Rb2Ag4Co2O5 (P21/c)

The starting structure is that of K2Na4Co2O5 (P21/c), with Na replaced by Ag, and K replaced by Rb.

VASP relaxed the atoms and the lattice in PBE+U, with PBE PAW potentials (O, Co, Rb_sv, Ag), a 520 eV cutoff, Gaussian smearing of 0.05 eV, U = 3.32 eV on Co d and 4×3×2 k-points along the computed cell's own vectors. r2SCAN was run once at that geometry, with no U, from the same starting spins. The spins are collinear and spin–orbit coupling is left out, so no moment has an orbital part. An atom's moment is the part within a sphere round it, so the atoms' moments needn't add up to the cell's. In a test, such moments on V to Ni lay typically 0.2 to 0.4 μB from measured ordered moments. In a test, a search of spin orders like the one below ended with antiparallel spins for three in four known antiferromagnets, and with parallel ones for seven in eight ferromagnets.

Computing times, on virtual CPUs of a shared Intel Xeon server
Method | k-points | Work | Runs | Total CPU time
PBE+U (VASP) | 4×3×2 | 1 cell of 26 atoms, relaxed | 10 | 13 h
r2SCAN (VASP) | 4×3×2 | 1 cell of 26 atoms, fixed geometry | 1 | 2.3 h
A total includes any relaxation, mostly from another method's geometry, and further runs for band edges, spin states, other properties or references, whose cells and meshes can differ.

The atoms moved far, or the cell changed much in shape, as it relaxed. So its bonds may not be those of the starting structure. The PBE+U formation energy is against the pure elements, each relaxed by the same method but with no U on Co. It includes the fitted corrections of Wang et al. (2021) that the Materials Project uses: −0.687 eV for each O and −1.638 eV for each Co. In a test on known compounds, such values lay typically 0.05 eV per atom from measured enthalpies, and over 0.18 in one case of ten. It doesn't show whether the crystal is stable against other compounds.

The crystal is monoclinic (P21/c). Its 26-atom cell in POSCAR format:
Rb2Ag4Co2O5
1.0
7.8257 0 -0.4468
0 6.7802 0
-8.535 0 11.2843
O Co Rb Ag
10 4 4 8
Direct
0.5835 0.1269 0.3839
0.9886 0.8165 0.3379
0.5835 0.3731 0.8839
0.9886 0.6835 0.8379
0.4165 0.8731 0.6161
0.0114 0.1835 0.6621
0.4165 0.6269 0.1161
0.0114 0.3165 0.1621
0 0.5 0.5
0 0 0
0.8401 0.2726 0.5001
0.1599 0.7274 0.4999
0.8401 0.2274 0.0001
0.1599 0.7726 0.9999
0.7653 0.7995 0.5962
0.7653 0.7005 0.0962
0.2347 0.2005 0.4038
0.2347 0.2995 0.9038
0.3057 0.4412 0.692
0.3057 0.0588 0.192
0.6943 0.5588 0.308
0.6943 0.9412 0.808
0.7761 0.975 0.35
0.7761 0.525 0.85
0.2239 0.025 0.65
0.2239 0.475 0.15

Spin moments in μB, in the same order of atoms:
PBE+U: 0.11 −0.14 −0.11 0.14 −0.11 0.14 0.11 −0.14 0.00 0.00 2.55 −2.55 −2.55 2.55 0.00 0.00 0.00 0.00 −0.02 0.02 0.02 −0.02 0.00 0.00 0.00 0.00
r2SCAN: 0.15 −0.20 −0.15 0.20 −0.15 0.20 0.15 −0.20 0.00 0.00 2.49 −2.49 −2.49 2.49 0.00 0.00 0.00 0.00 −0.02 0.02 0.02 −0.02 0.00 0.00 0.00 0.00

Property | Method and value
Net spin moment of the 26-atom cell | PBE+U gives 0.00 μB, r2SCAN gives 0.00 μB
Formation energy | PBE+U gives −0.814 eV/atom
Volume | PBE+U gives 22.03 Å³ per atom

In PBE+U the state given has antiparallel spins that cancel, and a gap at the computed k-points. Its spins started with sizes of 4 μB on Co. The crystal was first relaxed from a start with parallel spins, and two other patterns of signs were then tried at that geometry. The lower lay 25 meV per atom of Co below the first state, so it was relaxed in its turn and is the one given. The first had parallel spins, with a net moment of 12.00 μB for this cell. An order that wasn't tried may lie lower. The relaxation kept the symmetry of the atoms and their starting spins. Any distortions of under 0.02 Å were then averaged out.